Relaxed structures: Pb2HfZrO6

In Pb2HfZrO6, every Zr atom was replaced by Ti or Sn. Each began in the structure of Pb2HfZrO6, and the atoms and the lattice relaxed within its symmetry.

Pb2HfZrO6 (R3), relaxed in PBEsol (doubtful: two programs disagree under PBEsol):
{"group": "R3", "cell": {"a": 5.535, "c": 18.563}, "sites": [["Hf", "3a", 0, 0, 0.3357], ["O", "9b", 0.0054, 0.6382, 0.9397], ["O", "9b", 0.0322, 0.335, 0.3937], ["Pb", "3a", 0, 0, 0.1189], ["Pb", "3a", 0, 0, 0.8811], ["Zr", "3a", 0, 0, 0.6642]]}

Pb2HfTiO6 (R3), relaxed in PBEsol (doubtful: two programs disagree under PBEsol):
{"group": "R3", "cell": {"a": 5.339, "c": 19.401}, "sites": [["Hf", "3a", 0, 0, 0.6657], ["O", "9b", 0.0138, 0.6394, 0.0563], ["O", "9b", 0.0159, 0.3747, 0.9435], ["Pb", "3a", 0, 0, 0.1143], ["Pb", "3a", 0, 0, 0.8861], ["Ti", "3a", 0, 0, 0.3344]]}

Pb2HfSnO6 (R3), relaxed in PBEsol (doubtful: two programs disagree under PBEsol):
{"group": "R3", "cell": {"a": 5.491, "c": 19.048}, "sites": [["Hf", "3a", 0, 0, 0.3347], ["O", "9b", 0.001, 0.6357, 0.9408], ["O", "9b", 0.0333, 0.337, 0.3926], ["Pb", "3a", 0, 0, 0.1165], ["Pb", "3a", 0, 0, 0.8833], ["Sn", "3a", 0, 0, 0.6654]]}

Pb2HfTiO6 (R3), held on the lattice of Pb2HfZrO6, relaxed in r2SCAN (doubtful: two programs disagree under PBEsol):
{"group": "R3", "cell": {"a": 5.524, "c": 19.806}, "sites": [["Hf", "3a", 0, 0, 0.3344], ["O", "9b", 0.0406, 0.3479, 0.3869], ["O", "9b", 0.0414, 0.6947, 0.2799], ["Pb", "3a", 0, 0, 0.1073], ["Pb", "3a", 0, 0, 0.8926], ["Ti", "3a", 0, 0, 0.6656]]}

Pb2HfTiO6 (R3), held on the lattice of Pb2HfZrO6, relaxed in PBEsol (doubtful: two programs disagree under PBEsol):
{"group": "R3", "cell": {"a": 5.535, "c": 18.563}, "sites": [["Hf", "3a", 0, 0, 0.6642], ["O", "9b", 0.0126, 0.6339, 0.0572], ["O", "9b", 0.0155, 0.3783, 0.9425], ["Pb", "3a", 0, 0, 0.1141], ["Pb", "3a", 0, 0, 0.8867], ["Ti", "3a", 0, 0, 0.336]]}
